Relaxed structures: NdNiPdAl3

Biaxial strain was applied to NdNiPdAl3 in the (0001) plane. Positive strain is tensile. The atoms and the rest of the lattice relaxed, so that the only stress is the imposed one.

NdNiPdAl3 (P63/mmc), spin-polarized, relaxed in PBEsol (VASP):
{"group": "P6_3/mmc", "cell": {"a": 5.356, "c": 8.154}, "sites": [["Al", "6g", 0, 0.5, 0], ["Nd", "2b", 0, 0, 0.25], ["Ni", "2d", "1/3", "2/3", 0.75], ["Pd", "2c", "1/3", "2/3", 0.25]]}

NdNiPdAl3 (P63/mmc), -0.5% biaxial strain in the (0001) plane, spin-polarized, relaxed in PBEsol (VASP):
{"group": "P6_3/mmc", "cell": {"a": 5.33, "c": 8.18}, "sites": [["Al", "6g", 0, 0.5, 0], ["Nd", "2b", 0, 0, 0.25], ["Ni", "2d", "1/3", "2/3", 0.75], ["Pd", "2c", "1/3", "2/3", 0.25]]}

NdNiPdAl3 (P63/mmc), -1% biaxial strain in the (0001) plane, spin-polarized, relaxed in PBEsol (VASP):
{"group": "P6_3/mmc", "cell": {"a": 5.303, "c": 8.206}, "sites": [["Al", "6g", 0, 0.5, 0], ["Nd", "2b", 0, 0, 0.25], ["Ni", "2d", "1/3", "2/3", 0.75], ["Pd", "2c", "1/3", "2/3", 0.25]]}

NdNiPdAl3 (P63/mmc), -1.5% biaxial strain in the (0001) plane, spin-polarized, relaxed in PBEsol (VASP):
{"group": "P6_3/mmc", "cell": {"a": 5.276, "c": 8.231}, "sites": [["Al", "6g", 0, 0.5, 0], ["Nd", "2b", 0, 0, 0.25], ["Ni", "2d", "1/3", "2/3", 0.75], ["Pd", "2c", "1/3", "2/3", 0.25]]}

NdNiPdAl3 (P63/mmc), -1.5% biaxial strain in the (0001) plane, other dimensions held, spin-polarized, relaxed in PBEsol (VASP):
{"group": "P6_3/mmc", "cell": {"a": 5.276, "c": 8.154}, "sites": [["Al", "6g", 0, 0.5, 0], ["Nd", "2b", 0, 0, 0.25], ["Ni", "2d", "1/3", "2/3", 0.75], ["Pd", "2c", "1/3", "2/3", 0.25]]}
